Relaxed structures from a DFT study of C on Si's site in Si3N4 (P63/m)

They can include metastable forms and reference structures, such as a clean host or a free molecule. Learned potentials proposed many of the starting structures, and made any amorphous part.

A periodic cell (CN96Si71, charge -1, atomic moments summing to 0.6 μB), relaxed in r2SCAN:
168
Lattice="0 13.1731 0 11.4083 6.5866 0 -3.8028 6.5866 -11.6244" pbc="T T T"
C 7.649 16.001 -11.293
N -2.525 8.684 -10.995
N 7.647 17.424 -11.011
N 1.02 10.994 -10.902
N 3.807 10.976 -10.888
Si -2.203 11.618 -10.919
Si 5.396 11.675 -10.877
Si 2.424 12.017 -10.896
N -2.408 13.349 -10.899
N 5.233 13.391 -10.859
N 1.373 15.149 -10.91
Si -0.211 15.858 -10.903
N -2.789 17.576 -10.893
N -0.012 17.581 -10.901
N 4.81 17.59 -10.899
Si 1.592 18.242 -10.895
Si 6.263 18.508 -10.913
Si -1.402 18.622 -10.906
N 1.394 19.968 -10.903
N 5.168 21.701 -10.893
Si 3.591 22.432 -10.888
N -1.474 6.425 -9.474
Si -1.716 8.171 -9.483
N -0.067 8.785 -9.483
Si 0.197 10.496 -9.451
N -1.023 15.346 -9.455
N 6.249 19.508 -9.474
Si 1.328 20.925 -9.454
Si 6.021 21.235 -9.456
N 2.754 8.756 -9.448
N -1.381 11.21 -9.446
N 6.221 11.191 -9.427
N 2.37 12.959 -9.444
Si -2.421 14.313 -9.444
Si 5.203 14.355 -9.383
Si 2.193 14.687 -9.449
N 3.763 15.353 -9.44
Si 4.027 17.055 -9.444
N 2.43 17.79 -9.449
N 7.604 21.941 -9.447
Si 7.804 23.663 -9.441
N 6.463 15.379 -9.288
Si -1.405 5.464 -8.015
N -2.45 8.592 -7.981
Si 3.584 9.235 -8
N 3.789 10.949 -7.99
N 1.011 10.987 -7.997
Si 5.374 11.644 -7.975
Si -2.22 11.651 -7.984
Si 2.418 12.008 -7.995
N -2.381 13.382 -7.981
N 1.354 15.145 -7.997
Si 7.335 15.845 -8
Si -0.223 15.863 -7.999
N -0.021 17.586 -8.015
N 4.797 17.62 -7.989
N 7.609 17.573 -7.968
Si 1.585 18.246 -8.006
Si 6.23 18.59 -7.997
N 1.381 19.973 -8
N 5.169 21.689 -8.007
N 8.617 24.174 -7.994
N 5.142 13.341 -7.946
N -1.426 6.395 -6.551
Si -1.605 8.125 -6.552
Si 2.211 14.695 -6.556
Si 1.371 7.746 -6.544
N 2.786 8.749 -6.537
N -0.004 8.789 -6.544
Si 0.205 10.503 -6.539
Si 7.813 10.5 -6.539
N -1.371 11.217 -6.526
N 6.225 11.189 -6.529
N 2.378 12.964 -6.543
Si 5.194 14.335 -6.532
N -1.024 15.367 -6.54
N 3.8 15.376 -6.54
N 6.592 15.351 -6.479
Si 4.01 17.095 -6.545
N 2.42 17.8 -6.548
N 6.207 19.554 -6.543
Si 8.991 20.92 -6.528
Si 6.015 21.271 -6.545
N 7.604 21.956 -6.54
N 0.001 4.406 -5.104
Si 1.593 5.079 -5.096
Si -1.384 5.445 -5.098
N 1.404 6.802 -5.088
N 5.185 8.557 -5.087
Si 3.599 9.259 -5.089
N 1.021 10.997 -5.084
N 3.804 10.977 -5.086
N 8.622 11.009 -5.089
Si 5.394 11.661 -5.081
Si 2.422 12.018 -5.09
N 5.216 13.382 -5.069
N 1.379 15.151 -5.102
N 8.995 15.16 -5.077
Si -0.204 15.863 -5.093
Si 7.406 15.856 -5.065
N 4.823 17.601 -5.092
N 7.615 17.576 -5.065
Si 9.203 18.256 -5.071
Si 6.233 18.61 -5.089
N 9.029 19.983 -5.061
Si 2.228 14.699 -3.659
N -1.004 2.208 -3.633
N 2.444 4.633 -3.648
N 6.211 6.39 -3.631
Si 1.388 7.754 -3.636
Si 6.027 8.114 -3.631
N 0.007 8.793 -3.628
N 2.797 8.764 -3.631
N 7.618 8.791 -3.626
Si 0.21 10.51 -3.628
Si 7.821 10.508 -3.632
N 6.231 11.204 -3.629
N 2.393 12.97 -3.638
N 10.001 12.978 -3.642
Si 5.204 14.338 -3.627
Si 9.823 14.701 -3.63
N 3.819 15.375 -3.645
N 6.603 15.363 -3.606
Si 4.026 17.093 -3.642
N 10.041 17.815 -3.614
Si 9.015 20.939 -3.602
Si -0.167 2.71 -2.19
N 0.024 4.422 -2.223
Si 1.613 5.085 -2.194
Si 6.239 5.443 -2.176
N 1.423 6.806 -2.187
N 5.198 8.569 -2.173
Si 3.603 9.262 -2.175
N 1.019 10.999 -2.173
N 3.802 10.984 -2.175
N 8.63 11.012 -2.183
Si 5.396 11.658 -2.177
Si 2.417 12.027 -2.179
Si 10.039 12.025 -2.19
N 5.218 13.383 -2.177
N 8.991 15.135 -2.167
N 1.403 15.167 -2.222
Si 7.416 15.866 -2.164
N 4.842 17.588 -2.189
N 7.631 17.59 -2.167
Si 9.222 18.288 -2.151
N 9.101 20.025 -2.122
Si 2.2 14.726 -0.756
Si 4.03 3.913 -0.738
N 2.457 4.63 -0.749
N 6.205 6.387 -0.722
Si 1.381 7.733 -0.723
Si 6.055 8.116 -0.722
N 0 8.774 -0.72
N 2.783 8.76 -0.727
N 7.656 8.791 -0.717
N 10.536 8.86 -0.668
Si 0.206 10.494 -0.72
Si 7.825 10.509 -0.724
N 6.23 11.203 -0.727
N 10.026 12.94 -0.719
N 2.368 12.991 -0.733
Si 5.188 14.333 -0.728
Si 9.82 14.665 -0.715
N 3.808 15.372 -0.74
N 6.591 15.359 -0.722
N 10.039 17.797 -0.705
Si 9.107 7.811 -0.633

A periodic cell (CN48Si35, charge -1, atomic moments summing to 0.6 μB), relaxed in r2SCAN:
84
Lattice="3.8028 -6.5866 5.8122 -7.6055 0 5.8122 -3.8028 -6.5866 -5.8122" pbc="T T T"
N -2.798 -8.732 -2.187
N -6.119 -6.332 -2.241
N -2.403 -4.59 -2.223
N -5.208 -8.538 -0.755
Si -6.175 -5.39 -0.774
Si -1.592 -5.042 -0.763
N -4.775 -4.368 -0.816
Si -3.619 -9.223 -0.74
N -8.978 -6.784 -0.74
N -1.42 -6.767 -0.741
N -1.363 -1.957 -0.732
N -1.038 -10.853 -0.554
C -0.634 -10.244 0.716
N -0.159 -8.889 0.719
N -7.608 -8.768 0.725
N -2.876 -8.665 0.716
Si -6.023 -8.079 0.708
Si -8.982 -7.712 0.72
Si -1.44 -7.709 0.715
N -6.154 -6.347 0.692
N -2.416 -4.589 0.702
Si -3.998 -3.886 0.673
N -3.798 -2.168 0.699
Si -2.206 -1.495 0.71
N -1.029 -10.844 1.992
Si -2.394 -11.951 2.125
Si -9.167 -5.039 2.111
N -4.788 -4.392 2.149
Si -5.397 -11.633 2.196
N -3.804 -10.946 2.156
Si -3.619 -9.224 2.172
N -5.209 -8.546 2.17
N -8.985 -6.785 2.179
N -1.419 -6.759 2.17
Si -6.194 -5.41 2.167
Si 1.392 -5.44 2.18
Si -1.59 -5.036 2.164
N -7.549 -4.374 2.217
N 0.012 -4.381 2.174
Si -7.392 -2.667 2.175
Si 0.218 -2.662 2.169
N -1.375 -1.969 2.156
Si -0.165 -10.45 3.495
N -2.803 -8.706 3.618
N 0.016 -8.725 3.593
Si -6.022 -8.096 3.632
Si 1.616 -8.066 3.632
Si -8.989 -7.722 3.623
Si -1.385 -7.711 3.619
N -6.167 -6.371 3.622
N -2.424 -4.594 3.628
Si -4.012 -3.894 3.629
N -6.583 -2.151 3.627
N -3.799 -2.172 3.612
Si -2.208 -1.484 3.598
Si -5.182 -1.131 3.628
N -6.22 -11.198 3.654
Si -7.792 -10.482 3.743
N -7.611 -8.764 3.655
N 1.467 -6.329 3.671
N -3.743 -10.957 5.017
Si -5.362 -11.624 5.134
Si -3.596 -9.247 5.073
N -5.195 -8.569 5.077
N -1.409 -6.767 5.077
Si -6.226 -5.457 5.1
Si 1.402 -5.364 5.12
Si -1.596 -5.043 5.088
N -7.594 -4.387 5.092
N -4.82 -4.412 5.103
N -0.009 -4.356 5.086
Si -7.383 -2.669 5.079
N -6.071 -11.129 6.528
N -2.786 -8.739 6.528
Si -6.101 -8.265 6.539
Si -1.382 -7.721 6.529
N -6.252 -6.455 6.549
N 1.401 -6.363 6.527
N -2.432 -4.604 6.547
N -6.576 -2.165 6.531
Si -4.016 -3.896 6.572
N -5.181 -8.553 7.996
N -1.403 -6.773 7.984
N -4.812 -4.401 8.046

A periodic cell (CN48Si35), relaxed in HSE06:
84
Lattice="3.8028 -6.5866 5.8122 -7.6055 0 5.8122 -3.8028 -6.5866 -5.8122" pbc="T T T"
N -2.783 -8.771 -2.184
N -6.138 -6.344 -2.218
N -2.44 -4.63 -2.168
Si -6.232 -5.412 -0.75
N -4.838 -4.373 -0.785
Si -3.598 -9.255 -0.729
N -5.185 -8.554 -0.738
N -9.055 -6.77 -0.714
N -1.388 -6.827 -0.714
Si -1.596 -5.098 -0.722
N -1.369 -1.987 -0.72
N -0.908 -10.944 -0.552
C -0.178 -10.493 0.725
N -0.017 -8.979 0.722
N -7.613 -8.771 0.73
N -2.811 -8.754 0.724
Si -6.017 -8.097 0.717
Si -1.364 -7.829 0.723
Si -9.004 -7.739 0.727
N -6.193 -6.369 0.705
N -2.447 -4.643 0.72
Si -4.024 -3.909 0.7
N -3.804 -2.193 0.723
Si -2.208 -1.527 0.726
N -0.911 -10.937 2.002
Si -2.344 -11.979 2.128
Si -5.367 -11.645 2.186
N -3.764 -10.973 2.185
Si -3.595 -9.252 2.178
N -5.182 -8.553 2.174
N -9.055 -6.772 2.167
N -1.382 -6.828 2.161
Si -6.245 -5.423 2.168
Si 1.391 -5.447 2.193
Si -1.596 -5.097 2.168
Si -9.263 -5.039 2.164
N -7.646 -4.395 2.153
N -4.838 -4.397 2.17
N -0.002 -4.415 2.176
Si -7.4 -2.68 2.179
Si 0.208 -2.696 2.179
N -1.376 -1.987 2.177
N -6.223 -11.181 3.628
Si -0.189 -10.464 3.561
N -7.609 -8.763 3.626
N -2.782 -8.762 3.635
N 0.02 -8.752 3.624
Si -6.015 -8.099 3.626
Si 1.615 -8.083 3.648
Si -8.997 -7.735 3.622
Si -1.378 -7.739 3.636
N -6.196 -6.375 3.623
N -2.427 -4.631 3.627
Si -4.016 -3.912 3.636
N -6.588 -2.189 3.634
N -3.806 -2.18 3.645
Si -2.206 -1.501 3.619
Si -5.198 -1.145 3.641
Si -7.798 -10.476 3.699
N 1.488 -6.348 3.676
Si -5.456 -11.619 5.106
N -3.837 -10.979 5.108
Si -3.598 -9.262 5.087
N -5.187 -8.566 5.079
N -1.407 -6.788 5.088
Si -6.226 -5.458 5.099
Si 1.459 -5.392 5.138
Si -1.571 -5.062 5.085
N -7.609 -4.414 5.088
N -4.817 -4.429 5.108
N 0.034 -4.39 5.087
Si -7.395 -2.697 5.088
N -6.378 -11.108 6.541
N -2.788 -8.76 6.54
Si -6.044 -8.193 6.543
Si -1.383 -7.737 6.543
N 1.434 -6.39 6.539
N -2.404 -4.597 6.545
N -6.586 -2.199 6.54
N -6.233 -6.442 6.554
Si -4.005 -3.909 6.565
N -5.183 -8.568 8.002
N -1.415 -6.787 7.998
N -4.816 -4.409 8.034

A periodic cell (CN48Si35, charge -1, net moment 1 μB), relaxed in HSE06:
84
Lattice="3.8028 -6.5866 5.8122 -7.6055 0 5.8122 -3.8028 -6.5866 -5.8122" pbc="T T T"
N -2.785 -8.759 -2.177
N -2.454 -4.608 -2.151
N -6.266 -6.428 -2.13
N -0.883 -10.897 -0.655
Si -3.587 -9.264 -0.717
N -5.185 -8.581 -0.71
N -9.062 -6.78 -0.726
N -1.399 -6.819 -0.72
Si -6.223 -5.434 -0.716
Si -1.609 -5.089 -0.722
N -4.827 -4.411 -0.66
N -1.374 -1.973 -0.698
C 0.038 -10.347 0.334
N 0.032 -8.931 0.616
N -7.619 -8.775 0.723
N -2.797 -8.759 0.729
Si -6.016 -8.109 0.742
Si -1.346 -7.837 0.711
Si -9.008 -7.732 0.724
N -6.222 -6.386 0.745
N -2.431 -4.646 0.747
Si -4.016 -3.926 0.763
N -3.799 -2.205 0.76
Si -2.211 -1.509 0.755
Si -9.327 -5.005 2.149
Si -2.392 -11.995 2.249
Si -5.4 -11.666 2.164
N -3.832 -11.001 2.18
Si -3.568 -9.301 2.187
N -5.161 -8.558 2.184
N -9.085 -6.75 2.153
N -1.352 -6.841 2.158
Si -6.278 -5.426 2.187
Si 1.401 -5.443 2.22
Si -1.577 -5.111 2.177
N -7.676 -4.391 2.157
N -4.849 -4.426 2.209
N 0.008 -4.413 2.197
Si -7.415 -2.681 2.186
Si 0.203 -2.691 2.193
N -1.384 -1.992 2.206
N -1.135 -10.966 2.346
N -6.229 -11.19 3.599
Si -7.793 -10.461 3.63
Si -0.266 -10.502 3.638
N -7.605 -8.745 3.58
N -2.797 -8.739 3.644
Si -6.005 -8.096 3.626
Si -1.371 -7.759 3.636
Si -8.998 -7.716 3.609
N -6.217 -6.374 3.643
N -2.421 -4.655 3.633
N -6.6 -2.195 3.643
Si -5.194 -1.167 3.642
N 0.015 -8.767 3.666
Si 1.594 -8.085 3.668
N 1.503 -6.34 3.705
Si -4.019 -3.95 3.65
N -3.822 -2.231 3.655
Si -2.234 -1.541 3.658
Si -5.419 -11.627 5.06
N -3.813 -10.983 5.088
Si -3.588 -9.268 5.087
N -5.166 -8.548 5.08
N -1.402 -6.802 5.094
Si -6.244 -5.455 5.113
Si -1.554 -5.077 5.088
N -7.617 -4.408 5.104
N -4.831 -4.442 5.106
N 0.046 -4.396 5.098
Si -7.407 -2.692 5.099
Si 1.498 -5.372 5.186
N -6.34 -11.076 6.449
N -2.793 -8.767 6.549
Si -6.016 -8.148 6.536
Si -1.38 -7.756 6.546
N -2.429 -4.619 6.522
Si -4.015 -3.91 6.54
N -6.593 -2.195 6.549
N -6.22 -6.416 6.573
N 1.441 -6.377 6.588
N -5.189 -8.548 8.01
N -1.436 -6.81 7.998
N -4.816 -4.404 7.996

A periodic cell (CN48Si35, charge -2), relaxed in HSE06:
84
Lattice="3.8028 -6.5866 5.8122 -7.6055 0 5.8122 -3.8028 -6.5866 -5.8122" pbc="T T T"
N -2.801 -8.742 -2.174
N -2.452 -4.598 -2.157
N -6.268 -6.436 -2.126
Si -3.589 -9.277 -0.717
N -5.187 -8.581 -0.704
N -9.032 -6.797 -0.731
N -1.419 -6.808 -0.724
Si -6.216 -5.437 -0.715
Si -1.61 -5.085 -0.73
N -4.813 -4.429 -0.656
N -1.378 -1.975 -0.698
N -1.028 -10.914 -0.616
N 0.04 -8.907 0.609
N -7.615 -8.776 0.725
N -2.803 -8.759 0.726
Si -6.019 -8.108 0.75
Si -1.336 -7.852 0.696
Si -9.001 -7.734 0.725
N -6.224 -6.383 0.753
N -2.423 -4.646 0.751
Si -4.012 -3.941 0.767
N -3.801 -2.225 0.752
Si -2.219 -1.524 0.758
N -1.354 -6.85 2.149
N -9.1 -6.742 2.144
Si -9.355 -4.999 2.123
Si -2.392 -12 2.248
N -3.834 -11.009 2.167
Si -3.571 -9.308 2.182
N -5.159 -8.549 2.191
Si -6.288 -5.416 2.194
Si -1.564 -5.119 2.177
N -7.688 -4.388 2.157
N -4.853 -4.424 2.213
N 0.016 -4.413 2.206
Si -7.426 -2.681 2.184
Si 0.208 -2.693 2.197
N -1.386 -2.001 2.207
N -1.137 -10.98 2.35
Si 1.453 -5.407 2.251
N -7.607 -8.693 3.549
N -6.197 -11.257 3.582
Si -0.269 -10.51 3.63
N -2.798 -8.745 3.639
Si -6.011 -8.072 3.632
Si -1.372 -7.767 3.626
Si -9.006 -7.706 3.602
N -2.436 -4.673 3.626
N -6.602 -2.195 3.641
N -3.818 -2.24 3.649
Si -5.187 -1.176 3.638
N 0.009 -8.777 3.672
Si 1.583 -8.084 3.667
N 1.463 -6.351 3.713
N -6.205 -6.348 3.656
Si -4.024 -3.954 3.663
Si -2.232 -1.546 3.662
Si -7.69 -10.413 3.853
Si -5.399 -11.639 5.054
N -3.793 -10.98 5.081
Si -3.594 -9.265 5.083
N -5.156 -8.519 5.082
N -1.413 -6.815 5.088
Si -6.233 -5.436 5.133
Si -1.585 -5.089 5.087
N -7.619 -4.402 5.107
N -4.826 -4.423 5.131
N -0.001 -4.404 5.095
Si -7.409 -2.688 5.101
Si 1.439 -5.393 5.201
C -7.41 -10.255 5.776
N -6.332 -11.108 6.422
N -2.796 -8.774 6.548
Si -6.025 -8.121 6.537
Si -1.378 -7.773 6.536
N -2.442 -4.637 6.524
N -6.595 -2.188 6.548
N -6.196 -6.386 6.593
N 1.394 -6.404 6.602
Si -4.023 -3.914 6.606
N -5.192 -8.536 8.011
N -1.418 -6.837 7.985
Si -1.596 -5.108 7.962
N -4.779 -4.373 8.078

A periodic cell (CN48Si35, charge +1, net moment 1 μB), relaxed in HSE06:
84
Lattice="3.8028 -6.5866 5.8122 -7.6055 0 5.8122 -3.8028 -6.5866 -5.8122" pbc="T T T"
N -2.788 -8.771 -2.179
N -6.135 -6.345 -2.22
N -2.435 -4.626 -2.173
Si -6.228 -5.416 -0.752
N -4.835 -4.368 -0.796
Si -3.612 -9.261 -0.733
N -5.191 -8.556 -0.733
N -9.045 -6.777 -0.713
N -1.403 -6.812 -0.712
Si -1.594 -5.074 -0.72
N -1.377 -1.989 -0.729
N -0.902 -10.963 -0.538
C -0.172 -10.593 0.727
N -0.023 -8.982 0.726
N -2.827 -8.755 0.727
Si -6.019 -8.095 0.722
Si -1.444 -7.768 0.724
Si -9.002 -7.742 0.73
N -6.185 -6.367 0.706
N -2.448 -4.63 0.719
Si -4.029 -3.907 0.695
N -3.804 -2.193 0.693
Si -2.208 -1.533 0.724
N -7.612 -8.772 0.762
N -0.903 -10.956 1.988
Si -2.36 -11.99 2.128
Si -5.37 -11.652 2.181
N -3.768 -10.977 2.183
Si -3.609 -9.26 2.185
N -5.192 -8.557 2.185
N -9.044 -6.781 2.177
N -1.397 -6.811 2.159
Si -6.238 -5.423 2.167
Si 1.392 -5.429 2.203
Si -9.25 -5.05 2.17
Si -1.599 -5.07 2.17
N -7.642 -4.399 2.153
N -4.837 -4.392 2.167
N -0.001 -4.408 2.179
Si -7.382 -2.689 2.179
Si 0.205 -2.688 2.177
N -1.38 -1.986 2.176
N 0.017 -8.754 3.521
N -6.219 -11.19 3.631
Si -0.187 -10.482 3.552
N -2.784 -8.766 3.632
Si -6.007 -8.087 3.637
Si 1.624 -8.075 3.64
Si -9.01 -7.734 3.631
Si -1.393 -7.734 3.627
N -6.194 -6.37 3.629
N -2.43 -4.627 3.628
Si -4.018 -3.907 3.636
N -6.588 -2.186 3.635
N -3.805 -2.18 3.642
Si -2.209 -1.502 3.621
Si -5.194 -1.147 3.64
Si -7.788 -10.493 3.71
N -7.608 -8.765 3.732
N 1.485 -6.344 3.676
Si -5.443 -11.634 5.102
N -3.834 -10.983 5.108
Si -3.584 -9.273 5.09
N -5.176 -8.564 5.086
N -1.401 -6.793 5.078
Si -6.221 -5.44 5.096
Si 1.441 -5.4 5.143
Si -1.577 -5.063 5.083
N -7.607 -4.407 5.089
N -4.815 -4.418 5.111
N 0.03 -4.392 5.09
Si -7.393 -2.69 5.088
N -6.373 -11.138 6.542
N -2.782 -8.762 6.538
Si -5.969 -8.135 6.546
Si -1.38 -7.736 6.538
N 1.428 -6.395 6.54
N -2.409 -4.607 6.543
N -6.59 -2.19 6.541
N -6.219 -6.42 6.558
Si -4.003 -3.908 6.571
N -5.17 -8.566 7.999
N -1.41 -6.79 7.995
N -4.811 -4.399 8.05

A periodic cell (CN48Si35, charge +2), relaxed in HSE06:
84
Lattice="3.8028 -6.5866 5.8122 -7.6055 0 5.8122 -3.8028 -6.5866 -5.8122" pbc="T T T"
N -2.773 -8.787 -2.167
N -6.241 -6.435 -2.194
N -2.441 -4.632 -2.216
N -4.806 -4.359 -0.884
Si -6.188 -5.414 -0.784
Si -3.596 -9.254 -0.714
N -5.183 -8.582 -0.717
N -8.992 -6.82 -0.739
N -1.4 -6.816 -0.704
Si -1.597 -5.084 -0.736
N -1.332 -1.963 -0.718
N -0.823 -11.068 -0.562
C -0.004 -10.892 0.557
N -7.602 -8.773 0.736
N -2.84 -8.74 0.743
Si -6.01 -8.095 0.731
Si -8.981 -7.752 0.733
N -6.159 -6.364 0.683
N -2.44 -4.613 0.695
Si -4.029 -3.928 0.655
N -3.793 -2.214 0.719
Si -2.181 -1.585 0.725
Si -1.455 -7.739 0.771
N -0.098 -8.853 1.01
N -0.437 -10.14 1.666
Si -5.484 -11.549 2.14
N -7.62 -4.393 2.124
N -4.831 -4.416 2.135
Si -3.172 -12.493 2.185
N -3.864 -10.964 2.185
Si -3.605 -9.245 2.197
N -5.207 -8.58 2.202
N -9.026 -6.791 2.178
N -1.466 -6.763 2.193
Si -6.222 -5.444 2.153
Si 1.379 -5.431 2.199
Si -9.195 -5.074 2.174
Si -1.608 -5.044 2.165
N -0.003 -4.405 2.179
Si -7.392 -2.677 2.18
Si 0.23 -2.699 2.183
N -1.36 -2.01 2.184
Si -0.097 -10.32 3.502
N -6.257 -11.242 3.613
N -2.784 -8.762 3.647
Si -8.994 -7.751 3.648
Si -1.402 -7.692 3.644
N -6.206 -6.39 3.622
N -2.424 -4.597 3.629
Si -4.03 -3.948 3.611
N -3.792 -2.234 3.621
N -6.573 -2.149 3.61
Si -2.192 -1.589 3.642
Si -7.808 -10.504 3.667
N -7.619 -8.796 3.699
N 0.036 -8.643 3.718
Si -6.027 -8.112 3.66
Si 1.641 -8.023 3.675
N 1.507 -6.304 3.695
Si -5.14 -1.197 3.65
Si -5.361 -11.707 5.006
N -3.805 -10.98 5.077
Si -3.609 -9.249 5.101
N -5.234 -8.607 5.136
N -1.423 -6.76 5.096
Si -6.245 -5.46 5.09
Si -1.581 -5.04 5.071
N -7.614 -4.399 5.057
N -4.851 -4.421 5.078
N 0.038 -4.387 5.126
Si -7.367 -2.688 5.083
Si 1.431 -5.405 5.181
N -6.333 -11.317 6.441
Si -1.346 -7.755 6.495
N -2.479 -4.615 6.507
Si -4.061 -3.891 6.53
N -6.566 -2.195 6.54
N -2.785 -8.714 6.554
Si -6.054 -8.156 6.613
N -6.242 -6.426 6.561
N 1.388 -6.429 6.571
N -5.183 -8.579 8.035
N -1.137 -6.715 7.983
N -4.828 -4.396 8.018

A periodic cell (CN48Si35, charge +1, net moment 1 μB), relaxed in HSE06:
84
Lattice="3.8028 -6.5866 5.8122 -7.6055 0 5.8122 -3.8028 -6.5866 -5.8122" pbc="T T T"
N -2.79 -8.766 -2.174
N -6.149 -6.365 -2.219
N -2.431 -4.564 -2.229
Si -6.17 -5.417 -0.76
N -4.785 -4.375 -0.828
Si -3.626 -9.241 -0.731
N -5.203 -8.545 -0.732
N -9.005 -6.766 -0.713
N -1.496 -6.735 -0.747
Si -1.616 -5.006 -0.748
N -1.379 -1.985 -0.732
N -1.062 -10.972 -0.499
C -0.562 -10.604 0.726
N -2.833 -8.722 0.726
Si -6.031 -8.092 0.727
Si -8.994 -7.724 0.733
Si -1.497 -7.629 0.721
N -6.157 -6.361 0.704
N -2.435 -4.573 0.712
Si -4.026 -3.893 0.683
N -3.818 -2.185 0.689
Si -2.219 -1.552 0.719
N -7.622 -8.773 0.763
N -1.065 -10.963 1.95
Si -2.501 -12.039 2.141
Si -5.435 -11.641 2.189
N -3.835 -10.961 2.177
Si -3.627 -9.241 2.185
N -5.213 -8.554 2.189
N -9.017 -6.773 2.184
N -1.488 -6.729 2.183
Si 1.368 -5.46 2.187
Si -6.184 -5.43 2.178
Si -9.125 -5.041 2.2
Si -1.616 -5.002 2.184
N -7.545 -4.383 2.212
N -4.799 -4.399 2.163
N 0 -4.396 2.179
Si -7.362 -2.666 2.187
Si 0.215 -2.68 2.177
N -1.38 -1.991 2.171
Si -0.192 -10.436 3.502
N -0.002 -8.723 3.495
N -2.775 -8.756 3.614
Si 1.619 -8.091 3.623
Si -9.015 -7.717 3.642
Si -1.403 -7.703 3.612
N -6.193 -6.381 3.635
N -2.446 -4.574 3.646
N -6.577 -2.161 3.647
N -3.814 -2.176 3.639
Si -2.216 -1.52 3.616
Si -5.188 -1.133 3.643
N -6.251 -11.193 3.668
Si -7.817 -10.472 3.744
Si -6.013 -8.098 3.658
N 1.433 -6.361 3.671
Si -4.041 -3.895 3.651
N -7.628 -8.757 3.76
N -3.74 -10.971 5.04
Si -5.326 -11.628 5.063
Si -3.567 -9.254 5.079
N -5.152 -8.558 5.083
N -1.417 -6.773 5.077
Si -6.247 -5.471 5.113
Si 1.301 -5.452 5.128
Si -1.629 -5.047 5.093
N -7.611 -4.396 5.095
N -4.846 -4.424 5.123
N -0.028 -4.373 5.1
Si -7.385 -2.679 5.088
N -6.063 -11.098 6.537
N -6.94 -9.943 6.547
N -2.768 -8.759 6.536
Si -6.063 -8.299 6.547
Si -1.384 -7.721 6.535
N 1.353 -6.419 6.54
N -6.588 -2.165 6.542
N -6.277 -6.496 6.56
N -2.46 -4.61 6.554
Si -4.046 -3.904 6.586
N -5.14 -8.543 8.003
N -1.414 -6.774 7.997
N -4.833 -4.411 8.075

A periodic cell (CN48Si35, charge +2), relaxed in DD-RSH-CAM:
84
Lattice="3.8028 -6.5866 5.8122 -7.6055 0 5.8122 -3.8028 -6.5866 -5.8122" pbc="T T T"
N -2.778 -8.787 -2.166
N -6.265 -6.441 -2.192
N -2.429 -4.627 -2.221
N -4.801 -4.367 -0.888
Si -6.193 -5.411 -0.789
Si -3.598 -9.254 -0.712
N -5.182 -8.577 -0.715
N -8.997 -6.826 -0.74
N -1.402 -6.817 -0.706
Si -1.593 -5.086 -0.735
N -1.336 -1.958 -0.716
N -0.812 -11.07 -0.557
C 0.01 -10.887 0.555
N -7.603 -8.772 0.734
N -2.839 -8.746 0.745
Si -6.013 -8.091 0.73
Si -8.986 -7.758 0.734
N -6.161 -6.36 0.682
N -2.434 -4.616 0.697
Si -4.021 -3.932 0.654
N -3.793 -2.218 0.719
Si -2.185 -1.586 0.726
Si -1.454 -7.744 0.769
N -0.089 -8.84 1.004
N -0.409 -10.131 1.658
Si -5.494 -11.557 2.142
Si -6.22 -5.436 2.15
N -7.619 -4.389 2.124
N -4.823 -4.418 2.134
Si -3.189 -12.496 2.187
N -3.882 -10.97 2.183
Si -3.614 -9.25 2.194
N -5.209 -8.573 2.202
N -9.028 -6.794 2.177
N -1.467 -6.772 2.194
Si 1.382 -5.423 2.205
Si -9.187 -5.078 2.173
Si -1.604 -5.054 2.166
N -0.004 -4.404 2.182
Si -7.396 -2.673 2.181
Si 0.224 -2.697 2.185
N -1.366 -2.008 2.187
Si -0.078 -10.311 3.506
N -6.255 -11.243 3.615
N -2.788 -8.768 3.642
Si -8.997 -7.754 3.648
Si -1.407 -7.695 3.646
N -6.206 -6.382 3.62
N -2.42 -4.602 3.627
Si -4.024 -3.951 3.612
N -6.574 -2.155 3.612
N -3.794 -2.238 3.619
Si -2.197 -1.59 3.646
Si -7.801 -10.502 3.669
N -7.619 -8.795 3.695
N 0.038 -8.638 3.714
Si -6.032 -8.103 3.659
Si 1.643 -8.017 3.676
N 1.505 -6.299 3.7
Si -5.142 -1.204 3.653
Si -5.36 -11.715 5.004
N -3.81 -10.979 5.073
Si -3.611 -9.249 5.099
N -5.23 -8.594 5.131
N -1.425 -6.766 5.099
Si -6.239 -5.454 5.089
Si -1.581 -5.047 5.07
N -7.612 -4.4 5.062
N -4.846 -4.418 5.08
N 0.035 -4.387 5.129
Si -7.374 -2.688 5.083
Si 1.43 -5.404 5.189
N -6.329 -11.317 6.437
Si -1.348 -7.764 6.494
N -2.476 -4.618 6.507
Si -4.053 -3.891 6.531
N -6.572 -2.198 6.541
N -2.786 -8.723 6.554
Si -6.049 -8.142 6.61
N -6.234 -6.412 6.564
N 1.366 -6.434 6.574
N -5.182 -8.566 8.033
N -1.136 -6.72 7.982
N -4.824 -4.393 8.019
